Relaxed structures: YSc4CuS8

In YSc4CuS8, one S atom in 16 (next to 1 Cu and 3 Sc) was replaced by P, As or Br. All runs used one cell of 28 atoms, in which the atoms and the lattice relaxed.

YSc4CuS8 (R3m), relaxed in r2SCAN:
{"group": "R3m", "cell": {"a": 7.513, "c": 18.764}, "sites": [["Cu", "3a", 0, 0, 0.6277], ["S", "3a", 0, 0, 0.2438], ["S", "3a", 0, 0, 0.7569], ["S", "9b", 0.0118, 0.5059, 0.7599], ["S", "9b", 0.1681, 0.3363, 0.5812], ["Sc", "3a", 0, 0, 0.3755], ["Sc", "9b", 0.0154, 0.5077, 0.5049], ["Y", "3a", 0, 0, 0]]}

YSc4CuS8 (R3m), relaxed in PBEsol:
{"group": "R3m", "cell": {"a": 7.424, "c": 18.58}, "sites": [["Cu", "3a", 0, 0, 0.6286], ["S", "3a", 0, 0, 0.2428], ["S", "3a", 0, 0, 0.7558], ["S", "9b", 0.0113, 0.5056, 0.7603], ["S", "9b", 0.1668, 0.3337, 0.5815], ["Sc", "3a", 0, 0, 0.3745], ["Sc", "9b", 0.0159, 0.508, 0.5049], ["Y", "3a", 0, 0, 0.0001]]}

YSc4CuS8 (R3m), relaxed in r2SCAN+D3(BJ)-ATM:
{"group": "R3m", "cell": {"a": 7.481, "c": 18.695}, "sites": [["Cu", "3a", 0, 0, 0.6282], ["S", "3a", 0, 0, 0.2437], ["S", "3a", 0, 0, 0.7566], ["S", "9b", 0.0115, 0.5058, 0.7599], ["S", "9b", 0.1677, 0.3353, 0.5813], ["Sc", "3a", 0, 0, 0.3752], ["Sc", "9b", 0.0153, 0.5077, 0.5049], ["Y", "3a", 0, 0, 0]]}

P substituting for S (next to 1 Cu and 3 Sc) in YSc4CuS8 (R3m), 1 in 16, relaxed in r2SCAN:
28
Lattice="-3.7477 6.4913 0 3.7477 6.4913 0 0 -4.3275 -12.592" pbc="T T T"
Sc 0 0 -11.803
P 0 4.328 -10.977
S 0 -2.241 -10.831
S -1.941 1.12 -10.831
S 1.941 1.12 -10.831
Sc -1.798 3.29 -9.344
Sc 1.798 3.29 -9.344
Sc 0 6.403 -9.344
S 0 8.655 -7.974
S 0 2.177 -7.898
S -1.862 5.403 -7.898
S 1.862 5.403 -7.898
Cu 0 0 -7.039
Y 0 4.328 -6.298
Sc 0 8.655 -5.501
S 0 0 -4.589
S -1.807 3.284 -4.537
S 1.807 3.284 -4.537
S 0 6.414 -4.537
Sc 0 2.068 -3.064
Sc -1.957 5.457 -3.064
Sc 1.957 5.457 -3.064
S 0 4.328 -1.691
S -1.893 7.562 -1.63
S 1.893 7.562 -1.63
S 0 10.841 -1.63
Cu 0 8.655 -0.626
Y 0 0 0.001

P substituting for S (next to 1 Cu and 3 Sc) in YSc4CuS8 (R3m), 1 in 16, relaxed in PBEsol:
28
Lattice="-3.6983 6.4056 0 3.6983 6.4056 0 0 -4.2704 -12.4941" pbc="T T T"
Y 0 -4.27 -12.492
Sc 0 0 -11.737
P 0 4.27 -10.913
S 0 -2.207 -10.737
S -1.911 1.104 -10.737
S 1.911 1.104 -10.737
Sc -1.772 3.247 -9.265
Sc 1.772 3.247 -9.265
Sc 0 6.317 -9.265
S 0 8.541 -7.931
S 0 2.131 -7.829
S -1.853 5.34 -7.829
S 1.853 5.34 -7.829
Cu 0 0 -6.944
Y 0 4.27 -6.247
Sc 0 8.541 -5.48
S 0 0 -4.574
S -1.787 3.239 -4.492
S 1.787 3.239 -4.492
S 0 6.334 -4.492
Sc 0 2.037 -3.04
Sc -1.934 5.387 -3.04
Sc 1.934 5.387 -3.04
S 0 4.27 -1.697
S -1.855 7.47 -1.611
S 1.855 7.47 -1.611
S 0 10.682 -1.611
Cu 0 8.541 -0.655

P substituting for S (next to 1 Cu and 3 Sc) in YSc4CuS8 (R3m), 1 in 16, relaxed in r2SCAN+D3(BJ)-ATM:
28
Lattice="-3.7309 6.4621 0 3.7309 6.4621 0 0 -4.3081 -12.5512" pbc="T T T"
Y 0 -4.308 -12.549
Sc 0 0 -11.77
P 0 4.308 -10.947
S 0 -2.229 -10.794
S -1.93 1.114 -10.794
S 1.93 1.114 -10.794
Sc -1.789 3.275 -9.313
Sc 1.789 3.275 -9.313
Sc 0 6.373 -9.313
S 0 8.616 -7.953
S 0 2.161 -7.869
S -1.859 5.381 -7.869
S 1.859 5.381 -7.869
Cu 0 0 -6.995
Y 0 4.308 -6.278
Sc 0 8.616 -5.492
S 0 0 -4.581
S -1.801 3.268 -4.521
S 1.801 3.268 -4.521
S 0 6.388 -4.521
Sc 0 2.059 -3.055
Sc -1.947 5.432 -3.055
Sc 1.947 5.432 -3.055
S 0 4.308 -1.689
S -1.88 7.531 -1.623
S 1.88 7.531 -1.623
S 0 10.787 -1.623
Cu 0 8.616 -0.634

As substituting for S (next to 1 Cu and 3 Sc) in YSc4CuS8 (R3m), 1 in 16, relaxed in r2SCAN:
28
Lattice="-3.7508 6.4966 0 3.7508 6.4966 0 0 -4.331 -12.6383" pbc="T T T"
Y 0 8.662 -12.633
Sc 0 0 -11.839
As 0 4.331 -11.077
S 0 -2.245 -10.861
S -1.944 1.123 -10.861
S 1.944 1.123 -10.861
Sc -1.816 3.283 -9.341
Sc 1.816 3.283 -9.341
Sc 0 6.428 -9.341
S 0 8.662 -7.976
S 0 2.18 -7.917
S -1.863 5.407 -7.917
S 1.863 5.407 -7.917
Cu 0 0 -7.045
Y 0 4.331 -6.317
Sc 0 8.662 -5.499
S 0 0 -4.608
S -1.806 3.288 -4.552
S 1.806 3.288 -4.552
S 0 6.417 -4.552
Sc 0 2.068 -3.079
Sc -1.959 5.462 -3.079
Sc 1.959 5.462 -3.079
S 0 4.331 -1.69
S -1.907 7.561 -1.649
S 1.907 7.561 -1.649
S 0 10.864 -1.649
Cu 0 8.662 -0.787

As substituting for S (next to 1 Cu and 3 Sc) in YSc4CuS8 (R3m), 1 in 16, relaxed in PBEsol:
28
Lattice="-3.7018 6.4117 0 3.7018 6.4117 0 0 -4.2745 -12.542" pbc="T T T"
Y 0 8.549 -12.536
Sc 0 0 -11.774
As 0 4.274 -11.014
S 0 -2.212 -10.768
S -1.916 1.106 -10.768
S 1.916 1.106 -10.768
Sc -1.792 3.24 -9.262
Sc 1.792 3.24 -9.262
Sc 0 6.343 -9.262
S 0 8.549 -7.93
S 0 2.133 -7.85
S -1.854 5.345 -7.85
S 1.854 5.345 -7.85
Cu 0 0 -6.955
Y 0 4.274 -6.267
Sc 0 8.549 -5.475
S 0 0 -4.593
S -1.785 3.244 -4.508
S 1.785 3.244 -4.508
S 0 6.336 -4.508
Sc 0 2.038 -3.057
Sc -1.937 5.393 -3.057
Sc 1.937 5.393 -3.057
S 0 4.274 -1.695
S -1.87 7.469 -1.631
S 1.87 7.469 -1.631
S 0 10.709 -1.631
Cu 0 8.549 -0.814

As substituting for S (next to 1 Cu and 3 Sc) in YSc4CuS8 (R3m), 1 in 16, relaxed in r2SCAN+D3(BJ)-ATM:
28
Lattice="-3.7342 6.4677 0 3.7342 6.4677 0 0 -4.3118 -12.5961" pbc="T T T"
Y 0 8.624 -12.59
Sc 0 0 -11.805
As 0 4.312 -11.045
S 0 -2.233 -10.823
S -1.934 1.117 -10.823
S 1.934 1.117 -10.823
Sc -1.808 3.268 -9.31
Sc 1.808 3.268 -9.31
Sc 0 6.399 -9.31
S 0 8.624 -7.953
S 0 2.164 -7.888
S -1.86 5.386 -7.888
S 1.86 5.386 -7.888
Cu 0 0 -7.004
Y 0 4.312 -6.296
Sc 0 8.624 -5.488
S 0 0 -4.599
S -1.8 3.273 -4.536
S 1.8 3.273 -4.536
S 0 6.39 -4.536
Sc 0 2.06 -3.07
Sc -1.95 5.438 -3.07
Sc 1.95 5.438 -3.07
S 0 4.312 -1.687
S -1.894 7.53 -1.642
S 1.894 7.53 -1.642
S 0 10.811 -1.642
Cu 0 8.624 -0.789

Br substituting for S (next to 1 Cu and 3 Sc) in YSc4CuS8 (R3m), 1 in 16, relaxed in r2SCAN:
28
Lattice="-3.7624 6.5167 0 3.7624 6.5167 0 0 -4.3445 -12.6448" pbc="T T T"
Y 0 8.689 -12.61
Sc 0 0 -11.825
Br 0 4.344 -10.994
S 0 -2.255 -10.835
S -1.953 1.127 -10.835
S 1.953 1.127 -10.835
Sc -1.87 3.265 -9.273
Sc 1.87 3.265 -9.273
Sc 0 6.504 -9.273
S 0 2.188 -7.922
S -1.868 5.423 -7.922
S 1.868 5.423 -7.922
S 0 8.689 -7.923
Cu 0 0 -7.015
Y 0 4.344 -6.316
Sc 0 8.689 -5.44
S 0 0 -4.608
S -1.803 3.303 -4.542
S 1.803 3.303 -4.542
S 0 6.426 -4.542
Sc 0 2.082 -3.083
Sc -1.959 5.476 -3.083
Sc 1.959 5.476 -3.083
S 0 4.344 -1.671
S -1.934 7.573 -1.63
S 1.934 7.573 -1.63
S 0 10.922 -1.63
Cu 0 8.689 -1.501

Br substituting for S (next to 1 Cu and 3 Sc) in YSc4CuS8 (R3m), 1 in 16, relaxed in PBEsol:
28
Lattice="-3.7199 6.4431 0 3.7199 6.4431 0 0 -4.2954 -12.5093" pbc="T T T"
Y 0 8.591 -12.468
Sc 0 0 -11.718
Br 0 4.295 -10.902
S 0 -2.222 -10.709
S -1.924 1.111 -10.709
S 1.924 1.111 -10.709
Sc -1.841 3.233 -9.178
Sc 1.841 3.233 -9.178
Sc 0 6.421 -9.178
S 0 8.591 -7.852
S 0 2.145 -7.834
S -1.862 5.37 -7.834
S 1.862 5.37 -7.834
Cu 0 0 -6.932
Y 0 4.295 -6.251
Sc 0 8.591 -5.395
S 0 0 -4.581
S -1.784 3.266 -4.489
S 1.784 3.266 -4.489
S 0 6.355 -4.489
Sc 0 2.055 -3.052
Sc -1.94 5.416 -3.052
Sc 1.94 5.416 -3.052
S 0 4.295 -1.672
S -1.906 7.49 -1.604
S 1.906 7.49 -1.604
S 0 10.792 -1.604
Cu 0 8.591 -1.446

Br substituting for S (next to 1 Cu and 3 Sc) in YSc4CuS8 (R3m), 1 in 16, relaxed in r2SCAN+D3(BJ)-ATM:
28
Lattice="-3.7472 6.4904 0 3.7472 6.4904 0 0 -4.3269 -12.5868" pbc="T T T"
Y 0 8.654 -12.549
Sc 0 0 -11.776
Br 0 4.327 -10.962
S 0 -2.242 -10.784
S -1.942 1.121 -10.784
S 1.942 1.121 -10.784
Sc -1.86 3.253 -9.234
Sc 1.86 3.253 -9.234
Sc 0 6.475 -9.234
S 0 2.173 -7.885
S -1.865 5.404 -7.885
S 1.865 5.404 -7.885
S 0 8.654 -7.89
Cu 0 0 -6.978
Y 0 4.327 -6.287
Sc 0 8.654 -5.42
S 0 0 -4.594
S -1.797 3.289 -4.521
S 1.797 3.289 -4.521
S 0 6.402 -4.521
Sc 0 2.073 -3.069
Sc -1.952 5.454 -3.069
Sc 1.952 5.454 -3.069
S 0 4.327 -1.667
S -1.924 7.543 -1.617
S 1.924 7.543 -1.617
S 0 10.875 -1.617
Cu 0 8.654 -1.472
